PbSi9 (I-4)

PbSi9 was derived from SnSi9 (I-4; itself made from Si by substitution) by replacing Sn by Pb.

PBE: plane-wave DFT (VASP), gave the structure
HSE06@PBE: hybrid DFT (GPAW), at the PBE geometry
PET-OMat-S: machine-learned potential, relaxed for itself
GLLB-SC: DFT with a model potential (GPAW), at the PBE geometry

Computing times, on virtual CPUs of a shared server
Method | k-points | One run
PBE (VASP) | 5×5×5 | not given
GLLB-SC (GPAW) | 5×5×5 | 78 s on 2 CPUs
HSE06@PBE (GPAW) | 3×3×3 | 53 s on 2 CPUs
PET-OMat-S | n/a | under 1 s on 1 CPU
One run is the wall time to compute the 10-atom cell from scratch, at fixed geometry with those k-points, plus any analysis of its bands, orbitals and charges, which differs between methods.

The HSE06@PBE k-mesh misses a band edge, which was reached by a step of 0.45 eV along the PBE bands. Spin-orbit coupling is left out of the properties listed below, though the crystal holds Pb. In PBE, the conduction edge lies off the points of symmetry and was only roughly located, which at times puts the electron mass 10% or more off.

The crystal is tetragonal (I-4). Its primitive cell in extended XYZ format, in Å:
10
Lattice="-4.4257 4.4257 2.806 4.4257 -4.4257 2.806 4.4257 4.4257 -2.806" pbc="T T T"
Si -0.966 1.914 4.369
Si 0.887 2.71 -0.008
Si 5.392 2.512 1.563
Si -1.716 3.539 2.814
Si 2.512 3.459 -1.563
Si 0 4.426 1.403
Si 6.142 0.887 0.008
Si 1.914 0.966 1.243
Si 3.539 1.716 2.798
Pb 0 0 2.806

At 0 K, PBE finds no imaginary vibration at the zone centre. In PBE it is unstable against its elements.

Band gap (eV): PBE gives 0.50, HSE06@PBE gives 1.03, GLLB-SC gives 0.89
Formation energy (eV/atom): PBE gives 0.115, PET-OMat-S gives 0.116
Volume per atom (Å³): PBE gives 21.98, PET-OMat-S gives 21.95
Bulk modulus (GPa): PBE gives 78, PET-OMat-S gives 77
Harmonic-mean electron mass (m_e): PBE gives 0.269, GLLB-SC gives 0.274
Harmonic-mean hole mass (m_e): PBE gives 0.20, GLLB-SC gives 0.22
Shear modulus (GPa): PBE gives 54, PET-OMat-S gives 51

In PBE the gap is indirect; the valence edge is mainly Si p; the conduction edge is mainly Si p and Si s.